Relaxed structures: ZnSiAs2

In ZnSiAs2, one Zn atom in 8 was replaced by Ga, Cd or In. All runs used one cell of 32 atoms, in which the atoms and the lattice relaxed.

Ga substituting for Zn in ZnSiAs2 (I-42d), 1 in 8, relaxed in r2SCAN (VASP):
{"group": "I-4", "cell": {"a": 7.986, "c": 21.68}, "sites": [["As", "8g", 0.0058, 0.258, 0.4372], ["As", "8g", 0.0062, 0.7572, 0.6882], ["As", "8g", 0.0068, 0.7547, 0.1867], ["As", "8g", 0.0069, 0.2566, 0.9375], ["Ga", "2b", 0, 0, 0.5], ["Si", "4e", 0, 0, 0.2488], ["Si", "4f", 0, 0.5, 0.5006], ["Si", "8g", 0.2478, 0.7492, 0.6252], ["Zn", "2a", 0, 0, 0], ["Zn", "2c", 0, 0.5, 0.25], ["Zn", "2d", 0, 0.5, 0.75], ["Zn", "8g", 0.2482, 0.7483, 0.8747]]}

Ga substituting for Zn in ZnSiAs2 (I-42d), 1 in 8, relaxed in PBEsol (VASP):
{"group": "I-4", "cell": {"a": 7.964, "c": 21.725}, "sites": [["As", "8g", 0.0043, 0.2577, 0.4368], ["As", "8g", 0.0051, 0.7561, 0.6883], ["As", "8g", 0.0054, 0.7534, 0.1867], ["As", "8g", 0.0056, 0.255, 0.9375], ["Ga", "2b", 0, 0, 0.5], ["Si", "4e", 0, 0, 0.2487], ["Si", "4f", 0, 0.5, 0.5009], ["Si", "8g", 0.2479, 0.749, 0.6254], ["Zn", "2a", 0, 0, 0], ["Zn", "2c", 0, 0.5, 0.25], ["Zn", "2d", 0, 0.5, 0.75], ["Zn", "8g", 0.2477, 0.748, 0.8744]]}

Cd substituting for Zn in ZnSiAs2 (I-42d), 1 in 8, relaxed in r2SCAN (VASP):
{"group": "I-4", "cell": {"a": 7.985, "c": 21.863}, "sites": [["As", "8g", 0.0063, 0.2673, 0.4334], ["As", "8g", 0.0064, 0.7593, 0.1889], ["As", "8g", 0.007, 0.2566, 0.938], ["As", "8g", 0.0077, 0.7556, 0.6869], ["Cd", "2b", 0, 0, 0.5], ["Si", "4e", 0, 0, 0.2517], ["Si", "4f", 0, 0.5, 0.0008], ["Si", "8g", 0.2473, 0.7525, 0.1258], ["Zn", "2a", 0, 0, 0], ["Zn", "2c", 0, 0.5, 0.25], ["Zn", "2d", 0, 0.5, 0.75], ["Zn", "8g", 0.2459, 0.751, 0.8739]]}

Cd substituting for Zn in ZnSiAs2 (I-42d), 1 in 8, relaxed in PBEsol (VASP):
{"group": "I-4", "cell": {"a": 7.968, "c": 21.854}, "sites": [["As", "8g", 0.0048, 0.266, 0.4334], ["As", "8g", 0.0053, 0.7581, 0.189], ["As", "8g", 0.006, 0.2554, 0.9381], ["As", "8g", 0.0063, 0.7543, 0.6869], ["Cd", "2b", 0, 0, 0.5], ["Si", "4e", 0, 0, 0.2518], ["Si", "4f", 0, 0.5, 0.0008], ["Si", "8g", 0.2475, 0.7524, 0.1258], ["Zn", "2a", 0, 0, 0], ["Zn", "2c", 0, 0.5, 0.25], ["Zn", "2d", 0, 0.5, 0.75], ["Zn", "8g", 0.2454, 0.7513, 0.8739]]}

In substituting for Zn in ZnSiAs2 (I-42d), 1 in 8, relaxed in r2SCAN (VASP):
{"group": "I-4", "cell": {"a": 7.988, "c": 21.919}, "sites": [["As", "8g", 0.0051, 0.2707, 0.4326], ["As", "8g", 0.0061, 0.7578, 0.1888], ["As", "8g", 0.0071, 0.2549, 0.9378], ["As", "8g", 0.0072, 0.7553, 0.6873], ["In", "2b", 0, 0, 0.5], ["Si", "4e", 0, 0, 0.2513], ["Si", "4f", 0, 0.5, 0.5012], ["Si", "8g", 0.2458, 0.2481, 0.8735], ["Zn", "2a", 0, 0, 0], ["Zn", "2c", 0, 0.5, 0.25], ["Zn", "2d", 0, 0.5, 0.75], ["Zn", "8g", 0.243, 0.7505, 0.873]]}

In substituting for Zn in ZnSiAs2 (I-42d), 1 in 8, relaxed in PBEsol (VASP):
{"group": "I-4", "cell": {"a": 7.99, "c": 21.875}, "sites": [["As", "8g", 0.0036, 0.2702, 0.4324], ["As", "8g", 0.0048, 0.7566, 0.1888], ["As", "8g", 0.0058, 0.2537, 0.9378], ["As", "8g", 0.0061, 0.7541, 0.6874], ["In", "2b", 0, 0, 0.5], ["Si", "4e", 0, 0, 0.2512], ["Si", "4f", 0, 0.5, 0.5012], ["Si", "8g", 0.2457, 0.2481, 0.8735], ["Zn", "2a", 0, 0, 0], ["Zn", "2c", 0, 0.5, 0.25], ["Zn", "2d", 0, 0.5, 0.75], ["Zn", "8g", 0.2427, 0.7502, 0.8729]]}
